Relaxed structures: InGa4As5

Films of InGa4As5 with (11-20) faces were cut to different thicknesses. Each has the bulk's composition, and bare surfaces. Indices refer to the conventional cell of the ordered crystal (R3m). On the cubic axes of the simpler crystal in which Ga and In aren't told apart, (11-20) is of the type {110}. The in-plane lattice was held at the bulk's, and all atoms relaxed.

The (11-20) surface of InGa4As5 (R3m), 4.1 Å film, relaxed in PBE (Quantum ESPRESSO):
20
Lattice="17.0481 -0.0001 0 -0.9991 7.0783 0 0 0 15.0639" pbc="T T F"
As 11.333 0.275 6.072
As 4.117 1.563 6.3
As 14.206 3.104 6.299
As 7.069 4.325 6.269
As 0.139 5.873 6.302
Ga 13.45 0.911 7.172
In 9.43 5.135 7.212
Ga 6.299 2.192 7.271
Ga 16.392 3.735 7.257
Ga 2.321 6.507 7.262
Ga 16.891 0.196 7.807
Ga 2.82 2.968 7.802
Ga 5.8 5.731 7.793
In 9.93 1.596 7.852
Ga 12.951 4.451 7.892
As 7.569 0.786 8.795
As 0.638 2.334 8.762
As 3.617 5.102 8.764
As 13.707 6.644 8.765
As 10.833 3.815 8.992

The (11-20) surface of InGa4As5 (R3m), 6.2 Å film, relaxed in PBE (Quantum ESPRESSO):
30
Lattice="17.0481 -0.0001 0 -0.9991 7.0783 0 0 0 17.1279" pbc="T T F"
As 11.181 0.472 6.097
As 3.942 1.745 6.309
As 14.094 3.222 6.302
As 6.832 4.555 6.288
As -0.026 6.035 6.307
In 9.398 5.109 6.734
Ga 13.475 0.894 6.879
Ga 6.279 2.232 6.924
Ga 16.426 3.716 6.921
Ga 2.312 6.514 6.927
As 7.574 0.85 8.564
In 10.273 1.21 8.564
As 0.648 2.326 8.564
Ga 3.154 2.627 8.564
As 10.823 3.807 8.564
Ga 13.324 4.082 8.564
As 3.593 5.129 8.564
Ga 6.108 5.42 8.564
As 13.717 6.596 8.564
Ga -0.819 6.906 8.564
Ga 13.475 0.894 10.249
Ga 6.279 2.232 10.204
Ga 16.426 3.716 10.206
Ga 2.312 6.514 10.201
In 9.398 5.109 10.394
As 3.942 1.745 10.819
As 14.094 3.222 10.826
As 6.832 4.555 10.839
As -0.026 6.035 10.821
As 11.181 0.472 11.031

The (11-20) surface of InGa4As5 (R3m), 8.3 Å film, relaxed in PBE (Quantum ESPRESSO):
40
Lattice="17.0481 -0.0001 0 -0.9991 7.0783 0 0 0 19.1918" pbc="T T F"
As 11.216 0.448 5.975
As 3.921 1.746 6.311
As 14.092 3.226 6.304
As 6.824 4.554 6.276
As -0.008 6.024 6.311
In 9.363 5.17 6.819
Ga 13.437 0.925 6.951
Ga 6.219 2.277 7.033
Ga 16.383 3.755 7.043
Ga 2.286 6.551 7.054
In 10.17 1.308 8.3
Ga 3.069 2.709 8.464
Ga 13.23 4.169 8.459
Ga 6.05 5.509 8.457
Ga -0.894 6.985 8.451
As 7.522 0.908 8.614
As 0.59 2.374 8.643
As 10.758 3.859 8.621
As 3.565 5.175 8.644
As 13.672 6.649 8.614
As 4.064 1.636 10.548
As 0.09 5.913 10.549
As 11.258 0.32 10.571
As 14.172 3.11 10.578
As 7.022 4.447 10.578
Ga 13.729 0.63 10.733
Ga 6.55 1.97 10.735
Ga -0.394 3.446 10.741
Ga 2.569 6.248 10.728
In 9.671 4.847 10.892
Ga 16.883 0.216 12.149
Ga 2.786 3.012 12.138
Ga 12.938 4.464 12.241
Ga 5.72 5.816 12.159
In 9.862 1.631 12.372
As 7.324 1.015 12.916
As 0.492 2.485 12.881
As 3.421 5.285 12.88
As 13.593 6.765 12.888
As 10.717 3.987 13.217
